Relaxed structures: Mn3Cu2Zn3

In Mn3Cu2Zn3, every Zn atom was replaced by Mg, Ag or Cd. Each began in the structure of Mn3Cu2Zn3, and the atoms and the lattice relaxed within its symmetry.

Mn3Cu2Mg3 (Immm), spin-polarized, relaxed in PBEsol (VASP):
{"group": "Immm", "cell": {"a": 4.006, "b": 4.067, "c": 14.748}, "sites": [["Cu", "4i", 0, 0, 0.2486], ["Mg", "2c", 0, 0, 0.5], ["Mg", "4j", 0, 0.5, 0.361], ["Mn", "2a", 0, 0, 0], ["Mn", "4j", 0, 0.5, 0.1382]]}

Mn3Cu2Ag3 (Immm), spin-polarized, relaxed in PBEsol (VASP):
{"group": "Immm", "cell": {"a": 3.868, "b": 3.932, "c": 15.172}, "sites": [["Ag", "2c", 0, 0, 0.5], ["Ag", "4j", 0, 0.5, 0.3685], ["Cu", "4i", 0, 0, 0.249], ["Mn", "2a", 0, 0, 0], ["Mn", "4j", 0, 0.5, 0.1359]]}

Mn3Cu2Cd3 (Immm), spin-polarized, relaxed in PBEsol (VASP):
{"group": "Immm", "cell": {"a": 3.975, "b": 4.087, "c": 15.129}, "sites": [["Cd", "2c", 0, 0, 0.5], ["Cd", "4j", 0, 0.5, 0.3644], ["Cu", "4i", 0, 0, 0.2487], ["Mn", "2a", 0, 0, 0], ["Mn", "4j", 0, 0.5, 0.1375]]}

Mn3Cu2Ag3 (Immm), held on the lattice of Mn3Cu2Zn3, spin-polarized, relaxed in r2SCAN (VASP):
{"group": "Immm", "cell": {"a": 3.726, "b": 3.908, "c": 14.953}, "sites": [["Ag", "2c", 0, 0, 0.5], ["Ag", "4j", 0, 0.5, 0.3684], ["Cu", "4i", 0, 0, 0.2493], ["Mn", "2a", 0, 0, 0], ["Mn", "4j", 0, 0.5, 0.136]]}

Mn3Cu2Ag3 (Immm), held on the lattice of Mn3Cu2Zn3, spin-polarized, relaxed in PBEsol (VASP):
{"group": "Immm", "cell": {"a": 3.65, "b": 3.754, "c": 14.597}, "sites": [["Ag", "2c", 0, 0, 0.5], ["Ag", "4j", 0, 0.5, 0.3694], ["Cu", "4i", 0, 0, 0.2498], ["Mn", "2a", 0, 0, 0], ["Mn", "4j", 0, 0.5, 0.1323]]}
